Relaxed structures: Sr4RhAg3

In Sr4RhAg3, every Rh atom was replaced by Co, Pd or Ir. Each began in the structure of Sr4RhAg3, and the atoms and the lattice relaxed within its symmetry.

Sr4RhAg3 (R-3m), relaxed in r2SCAN+rVV10 (our DFT code):
{"group": "R-3m", "cell": {"a": 5.363, "c": 26.142}, "sites": [["Ag", "3b", 0, 0, 0.5], ["Ag", "6c", 0, 0, 0.2478], ["Rh", "3a", 0, 0, 0], ["Sr", "6c", 0, 0, 0.119], ["Sr", "6c", 0, 0, 0.3699]]}

Sr4RhAg3 (R-3m), relaxed in r2SCAN-L (VASP):
{"group": "R-3m", "cell": {"a": 5.438, "c": 26.502}, "sites": [["Ag", "3b", 0, 0, 0.5], ["Ag", "6c", 0, 0, 0.2473], ["Rh", "3a", 0, 0, 0], ["Sr", "6c", 0, 0, 0.1186], ["Sr", "6c", 0, 0, 0.3695]]}

Sr4RhAg3 (R-3m), relaxed in HISS (our DFT code):
{"group": "R-3m", "cell": {"a": 5.491, "c": 26.656}, "sites": [["Ag", "3b", 0, 0, 0.5], ["Ag", "6c", 0, 0, 0.2464], ["Rh", "3a", 0, 0, 0], ["Sr", "6c", 0, 0, 0.1172], ["Sr", "6c", 0, 0, 0.3686]]}

Sr4RhAg3 (R-3m), relaxed in LDA (SIESTA):
{"group": "R-3m", "cell": {"a": 5.199, "c": 25.267}, "sites": [["Ag", "3b", 0, 0, 0.5], ["Ag", "6c", 0, 0, 0.2471], ["Rh", "3a", 0, 0, 0], ["Sr", "6c", 0, 0, 0.1194], ["Sr", "6c", 0, 0, 0.3701]]}

Sr4CoAg3 (R-3m), spin-polarized, not the ground state, relaxed in PBEsol (our DFT code):
{"group": "R-3m", "cell": {"a": 5.333, "c": 26.031}, "sites": [["Ag", "3b", 0, 0, 0.5], ["Ag", "6c", 0, 0, 0.2495], ["Co", "3a", 0, 0, 0], ["Sr", "6c", 0, 0, 0.1202], ["Sr", "6c", 0, 0, 0.3709]]}

Sr4CoAg3 (R-3m), spin-polarized, not the ground state, relaxed in r2SCAN+rVV10 (our DFT code):
{"group": "R-3m", "cell": {"a": 5.439, "c": 26.646}, "sites": [["Ag", "3b", 0, 0, 0.5], ["Ag", "6c", 0, 0, 0.2508], ["Co", "3a", 0, 0, 0], ["Sr", "6c", 0, 0, 0.1241], ["Sr", "6c", 0, 0, 0.3741]]}

Sr4CoAg3 (R-3m), spin-polarized, not the ground state, relaxed in HSE06 (our DFT code):
{"group": "R-3m", "cell": {"a": 5.587, "c": 27.327}, "sites": [["Ag", "3b", 0, 0, 0.5], ["Ag", "6c", 0, 0, 0.251], ["Co", "3a", 0, 0, 0], ["Sr", "6c", 0, 0, 0.1245], ["Sr", "6c", 0, 0, 0.3745]]}

Sr4CoAg3 (R-3m), spin-polarized, not the ground state, relaxed in LDA (SIESTA):
{"group": "R-3m", "cell": {"a": 5.167, "c": 25.15}, "sites": [["Ag", "3b", 0, 0, 0.5], ["Ag", "6c", 0, 0, 0.2497], ["Co", "3a", 0, 0, 0], ["Sr", "6c", 0, 0, 0.1198], ["Sr", "6c", 0, 0, 0.3708]]}

Sr4PdAg3 (R-3m), relaxed in PBEsol (our DFT code):
{"group": "R-3m", "cell": {"a": 5.367, "c": 26.191}, "sites": [["Ag", "3b", 0, 0, 0.5], ["Ag", "6c", 0, 0, 0.2478], ["Pd", "3a", 0, 0, 0], ["Sr", "6c", 0, 0, 0.1215], ["Sr", "6c", 0, 0, 0.3718]]}

Sr4PdAg3 (R-3m), relaxed in r2SCAN+rVV10 (our DFT code):
{"group": "R-3m", "cell": {"a": 5.402, "c": 26.37}, "sites": [["Ag", "3b", 0, 0, 0.5], ["Ag", "6c", 0, 0, 0.2478], ["Pd", "3a", 0, 0, 0], ["Sr", "6c", 0, 0, 0.1215], ["Sr", "6c", 0, 0, 0.3718]]}

Sr4PdAg3 (R-3m), relaxed in HSE06 (our DFT code):
{"group": "R-3m", "cell": {"a": 5.548, "c": 26.868}, "sites": [["Ag", "3b", 0, 0, 0.5], ["Ag", "6c", 0, 0, 0.2468], ["Pd", "3a", 0, 0, 0], ["Sr", "6c", 0, 0, 0.1206], ["Sr", "6c", 0, 0, 0.3712]]}

Sr4PdAg3 (R-3m), relaxed in LDA (SIESTA):
{"group": "R-3m", "cell": {"a": 5.23, "c": 25.554}, "sites": [["Ag", "3b", 0, 0, 0.5], ["Ag", "6c", 0, 0, 0.247], ["Pd", "3a", 0, 0, 0], ["Sr", "6c", 0, 0, 0.1216], ["Sr", "6c", 0, 0, 0.3718]]}

Sr4IrAg3 (R-3m), relaxed in PBEsol (our DFT code):
{"group": "R-3m", "cell": {"a": 5.308, "c": 25.911}, "sites": [["Ag", "3b", 0, 0, 0.5], ["Ag", "6c", 0, 0, 0.2464], ["Ir", "3a", 0, 0, 0], ["Sr", "6c", 0, 0, 0.1179], ["Sr", "6c", 0, 0, 0.3687]]}

Sr4IrAg3 (R-3m), relaxed in r2SCAN+rVV10 (our DFT code):
{"group": "R-3m", "cell": {"a": 5.342, "c": 26.084}, "sites": [["Ag", "3b", 0, 0, 0.5], ["Ag", "6c", 0, 0, 0.2462], ["Ir", "3a", 0, 0, 0], ["Sr", "6c", 0, 0, 0.1178], ["Sr", "6c", 0, 0, 0.3687]]}

Sr4IrAg3 (R-3m), relaxed in r2SCAN-L (VASP):
{"group": "R-3m", "cell": {"a": 5.422, "c": 26.409}, "sites": [["Ag", "3b", 0, 0, 0.5], ["Ag", "6c", 0, 0, 0.2453], ["Ir", "3a", 0, 0, 0], ["Sr", "6c", 0, 0, 0.1173], ["Sr", "6c", 0, 0, 0.3682]]}

Sr4IrAg3 (R-3m), relaxed in HISS (our DFT code):
{"group": "R-3m", "cell": {"a": 5.463, "c": 26.567}, "sites": [["Ag", "3b", 0, 0, 0.5], ["Ag", "6c", 0, 0, 0.2444], ["Ir", "3a", 0, 0, 0], ["Sr", "6c", 0, 0, 0.1157], ["Sr", "6c", 0, 0, 0.367]]}

Sr4IrAg3 (R-3m), relaxed in HSE06 (our DFT code):
{"group": "R-3m", "cell": {"a": 5.459, "c": 26.512}, "sites": [["Ag", "3b", 0, 0, 0.5], ["Ag", "6c", 0, 0, 0.2443], ["Ir", "3a", 0, 0, 0], ["Sr", "6c", 0, 0, 0.1159], ["Sr", "6c", 0, 0, 0.3671]]}

Sr4IrAg3 (R-3m), relaxed in LDA (SIESTA):
{"group": "R-3m", "cell": {"a": 5.186, "c": 25.246}, "sites": [["Ag", "3b", 0, 0, 0.5], ["Ag", "6c", 0, 0, 0.2465], ["Ir", "3a", 0, 0, 0], ["Sr", "6c", 0, 0, 0.1188], ["Sr", "6c", 0, 0, 0.3694]]}
